Relaxed structures: Mg4ZnIn5

Films of Mg4ZnIn5 with (101) faces were cut to different thicknesses. Each has the bulk's composition, and bare surfaces. Indices refer to the conventional cell of the ordered crystal (P4/mmm). On the tetragonal axes of the simpler crystal in which Mg and Zn aren't told apart, (101) is of the type {501}. The in-plane lattice was held at the bulk's, and all atoms relaxed.

Mg4ZnIn5 (P4/mmm), relaxed in PBEsol:
{"group": "P4/mmm", "cell": {"a": 3.175, "c": 21.703}, "sites": [["In", "1d", 0.5, 0.5, 0.5], ["In", "2h", 0.5, 0.5, 0.0935], ["In", "2h", 0.5, 0.5, 0.2974], ["Mg", "2g", 0, 0, 0.1963], ["Mg", "2g", 0, 0, 0.3984], ["Zn", "1a", 0, 0, 0]]}

The (101) surface of Mg4ZnIn5 (P4/mmm), 6.3 Å film, relaxed in PBEsol:
20
Lattice="21.9278 0 0 0 3.1751 0 0 0 18.6955" pbc="T T F"
In 6.98 1.588 5.838
Mg 4.517 0 6.755
Mg 13.919 0 7.142
In 2.062 1.588 7.511
Mg 8.757 0 7.846
In 11.451 1.588 8.102
In 19.443 1.588 8.086
Zn 21.808 0 8.168
Mg 16.862 0 8.733
In 6.174 1.588 8.913
In 14.375 1.588 9.783
Mg 3.688 0 9.962
Zn 20.669 0 10.528
In 1.107 1.588 10.61
In 9.099 1.588 10.593
Mg 11.792 0 10.849
In 18.488 1.588 11.185
Mg 6.63 0 11.554
Mg 16.032 0 11.941
In 13.569 1.588 12.857

The (101) surface of Mg4ZnIn5 (P4/mmm), 9.4 Å film, relaxed in PBEsol:
30
Lattice="21.9278 0 0 0 3.1751 0 0 0 21.8369" pbc="T T F"
Mg 12.771 0 6.628
In 1.359 1.588 6.841
Mg 16.983 0 7.027
In 5.984 1.588 7.135
In 10.48 1.588 7.814
Zn 21.393 0 8.328
In 14.734 1.588 8.321
Mg 3.626 0 8.363
In 19.073 1.588 8.694
Mg 8.054 0 8.819
Mg 12.441 0 9.801
In 1.377 1.588 10.002
Mg 16.664 0 10.178
In 5.693 1.588 10.227
Zn 21.009 0 10.918
In 10.045 1.588 10.918
In 14.396 1.588 11.61
Mg 3.426 0 11.659
In 18.713 1.588 11.834
Mg 7.649 0 12.036
Mg 12.035 0 13.018
In 1.017 1.588 13.143
Mg 16.464 0 13.474
Zn 20.624 0 13.509
In 5.356 1.588 13.516
In 9.61 1.588 14.023
In 14.105 1.588 14.702
Mg 3.107 0 14.81
In 18.731 1.588 14.995
Mg 7.318 0 15.209

The (101) surface of Mg4ZnIn5 (P4/mmm), 9.4 Å film, relaxed in r2SCAN:
30
Lattice="22.0604 0 0 0 3.184 0 0 0 21.8369" pbc="T T F"
Mg 12.828 0 6.647
In 1.323 1.592 6.856
Mg 17.056 0 7.026
In 6.002 1.592 7.112
In 10.541 1.592 7.818
Mg 3.638 0 8.335
Zn 21.486 0 8.34
In 14.812 1.592 8.311
In 19.144 1.592 8.665
Mg 8.092 0 8.787
Mg 12.519 0 9.82
In 1.395 1.592 10.002
Mg 16.747 0 10.185
In 5.722 1.592 10.206
Zn 21.136 0 10.918
In 10.106 1.592 10.918
In 14.49 1.592 11.631
Mg 3.464 0 11.652
In 18.816 1.592 11.835
Mg 7.692 0 12.017
Mg 12.119 0 13.05
In 1.067 1.592 13.172
Mg 16.574 0 13.502
Zn 20.786 0 13.497
In 5.399 1.592 13.525
In 9.671 1.592 14.019
In 14.209 1.592 14.725
Mg 3.155 0 14.811
In 18.888 1.592 14.981
Mg 7.384 0 15.19

The (101) surface of Mg4ZnIn5 (P4/mmm), 12.6 Å film, relaxed in PBEsol:
40
Lattice="21.9278 0 0 0 3.1751 0 0 0 24.9783" pbc="T T F"
Mg 12.577 0 6.465
Mg 16.943 0 6.878
In 1.255 1.588 6.982
In 5.896 1.588 7.258
In 10.304 1.588 7.736
In 14.634 1.588 8.114
Mg 3.533 0 8.514
In 19.003 1.588 8.536
Zn 21.312 0 8.555
Mg 7.965 0 8.969
Mg 12.324 0 9.621
Mg 16.658 0 10.013
In 1.317 1.588 10.119
In 5.624 1.588 10.398
In 9.983 1.588 10.906
Zn 21.021 0 11.195
In 14.328 1.588 11.349
In 18.714 1.588 11.743
Mg 3.334 0 11.819
Mg 7.623 0 12.193
Mg 12.007 0 12.786
Mg 16.296 0 13.159
In 0.916 1.588 13.235
In 5.302 1.588 13.629
Zn 20.537 0 13.783
In 9.647 1.588 14.073
In 14.006 1.588 14.58
In 18.314 1.588 14.859
Mg 2.972 0 14.965
Mg 7.306 0 15.357
Mg 11.665 0 16.009
Zn 20.246 0 16.423
In 0.628 1.588 16.442
Mg 16.097 0 16.465
In 4.996 1.588 16.865
In 9.326 1.588 17.242
In 13.734 1.588 17.721
In 18.375 1.588 17.996
Mg 2.688 0 18.1
Mg 7.054 0 18.513

The (101) surface of Mg4ZnIn5 (P4/mmm), 12.6 Å film, relaxed in r2SCAN:
40
Lattice="22.0604 0 0 0 3.184 0 0 0 24.9783" pbc="T T F"
Mg 12.601 0 6.458
Mg 17.003 0 6.854
In 1.246 1.592 6.983
In 5.893 1.592 7.252
In 10.35 1.592 7.722
In 14.692 1.592 8.066
In 19.081 1.592 8.447
Mg 3.535 0 8.517
Zn 21.403 0 8.555
Mg 7.995 0 8.94
Mg 12.387 0 9.614
Mg 16.743 0 9.988
In 1.308 1.592 10.124
In 5.648 1.592 10.397
In 10.034 1.592 10.9
Zn 21.147 0 11.206
In 14.407 1.592 11.336
In 18.814 1.592 11.706
Mg 3.346 0 11.832
Mg 7.668 0 12.191
Mg 12.081 0 12.788
Mg 16.403 0 13.146
In 0.935 1.592 13.273
In 5.342 1.592 13.643
Zn 20.663 0 13.773
In 9.715 1.592 14.078
In 14.101 1.592 14.582
In 18.441 1.592 14.854
Mg 3.006 0 14.99
Mg 7.362 0 15.364
Mg 11.754 0 16.038
Zn 20.406 0 16.424
Mg 16.214 0 16.461
In 0.668 1.592 16.531
In 5.057 1.592 16.912
In 9.399 1.592 17.256
In 13.855 1.592 17.726
In 18.503 1.592 17.995
Mg 2.746 0 18.124
Mg 7.148 0 18.521
